Relaxed structures: ZrNb2MoS8

In ZrNb2MoS8, every Mo atom was replaced by W or Re. Each began in the structure of ZrNb2MoS8, and the atoms and the lattice relaxed within its symmetry.

ZrNb2MoS8 (P3m1), relaxed in rev-vdW-DF2 (VASP):
{"group": "P3m1", "cell": {"a": 3.34, "c": 24.43}, "sites": [["Mo", "1c", "2/3", "1/3", 0.6266], ["Nb", "1b", "1/3", "2/3", 0.8745], ["Nb", "1c", "2/3", "1/3", 0.1235], ["S", "1b", "1/3", "2/3", 0.0596], ["S", "1b", "1/3", "2/3", 0.1874], ["S", "1b", "1/3", "2/3", 0.5647], ["S", "1b", "1/3", "2/3", 0.6885], ["S", "1c", "2/3", "1/3", 0.3086], ["S", "1c", "2/3", "1/3", 0.4427], ["S", "1c", "2/3", "1/3", 0.8104], ["S", "1c", "2/3", "1/3", 0.9382], ["Zr", "1b", "1/3", "2/3", 0.3754]]}

ZrNb2MoS8 (P3m1), relaxed in vdW-DF3-opt2 (Quantum ESPRESSO):
{"group": "P3m1", "cell": {"a": 3.34, "c": 24.357}, "sites": [["Mo", "1c", "2/3", "1/3", 0.6267], ["Nb", "1b", "1/3", "2/3", 0.8744], ["Nb", "1c", "2/3", "1/3", 0.1235], ["S", "1b", "1/3", "2/3", 0.0593], ["S", "1b", "1/3", "2/3", 0.1876], ["S", "1b", "1/3", "2/3", 0.5645], ["S", "1b", "1/3", "2/3", 0.6888], ["S", "1c", "2/3", "1/3", 0.3084], ["S", "1c", "2/3", "1/3", 0.443], ["S", "1c", "2/3", "1/3", 0.8101], ["S", "1c", "2/3", "1/3", 0.9384], ["Zr", "1b", "1/3", "2/3", 0.3754]]}

ZrNb2WS8 (P3m1), relaxed in rev-vdW-DF2 (VASP):
{"group": "P3m1", "cell": {"a": 3.338, "c": 24.47}, "sites": [["Nb", "1b", "1/3", "2/3", 0.8749], ["Nb", "1c", "2/3", "1/3", 0.1235], ["S", "1b", "1/3", "2/3", 0.0597], ["S", "1b", "1/3", "2/3", 0.1873], ["S", "1b", "1/3", "2/3", 0.5646], ["S", "1b", "1/3", "2/3", 0.6887], ["S", "1c", "2/3", "1/3", 0.3083], ["S", "1c", "2/3", "1/3", 0.4421], ["S", "1c", "2/3", "1/3", 0.8108], ["S", "1c", "2/3", "1/3", 0.9385], ["W", "1c", "2/3", "1/3", 0.6267], ["Zr", "1b", "1/3", "2/3", 0.3749]]}

ZrNb2WS8 (P3m1), relaxed in vdW-DF3-opt2 (Quantum ESPRESSO):
{"group": "P3m1", "cell": {"a": 3.338, "c": 24.412}, "sites": [["Nb", "1b", "1/3", "2/3", 0.8749], ["Nb", "1c", "2/3", "1/3", 0.1235], ["S", "1b", "1/3", "2/3", 0.0594], ["S", "1b", "1/3", "2/3", 0.1875], ["S", "1b", "1/3", "2/3", 0.5644], ["S", "1b", "1/3", "2/3", 0.6889], ["S", "1c", "2/3", "1/3", 0.308], ["S", "1c", "2/3", "1/3", 0.4424], ["S", "1c", "2/3", "1/3", 0.8106], ["S", "1c", "2/3", "1/3", 0.9387], ["W", "1c", "2/3", "1/3", 0.6266], ["Zr", "1b", "1/3", "2/3", 0.3749]]}

ZrNb2ReS8 (P3m1), relaxed in rev-vdW-DF2 (VASP):
{"group": "P3m1", "cell": {"a": 3.359, "c": 24.025}, "sites": [["Nb", "1b", "1/3", "2/3", 0.8719], ["Nb", "1c", "2/3", "1/3", 0.1239], ["Re", "1c", "2/3", "1/3", 0.6267], ["S", "1b", "1/3", "2/3", 0.0591], ["S", "1b", "1/3", "2/3", 0.1885], ["S", "1b", "1/3", "2/3", 0.5665], ["S", "1b", "1/3", "2/3", 0.687], ["S", "1c", "2/3", "1/3", 0.3102], ["S", "1c", "2/3", "1/3", 0.4461], ["S", "1c", "2/3", "1/3", 0.8067], ["S", "1c", "2/3", "1/3", 0.9361], ["Zr", "1b", "1/3", "2/3", 0.3774]]}

ZrNb2ReS8 (P3m1), relaxed in vdW-DF3-opt2 (Quantum ESPRESSO):
{"group": "P3m1", "cell": {"a": 3.358, "c": 23.964}, "sites": [["Nb", "1b", "1/3", "2/3", 0.8719], ["Nb", "1c", "2/3", "1/3", 0.1239], ["Re", "1c", "2/3", "1/3", 0.6266], ["S", "1b", "1/3", "2/3", 0.0589], ["S", "1b", "1/3", "2/3", 0.1888], ["S", "1b", "1/3", "2/3", 0.5664], ["S", "1b", "1/3", "2/3", 0.687], ["S", "1c", "2/3", "1/3", 0.31], ["S", "1c", "2/3", "1/3", 0.4464], ["S", "1c", "2/3", "1/3", 0.8065], ["S", "1c", "2/3", "1/3", 0.9363], ["Zr", "1b", "1/3", "2/3", 0.3773]]}
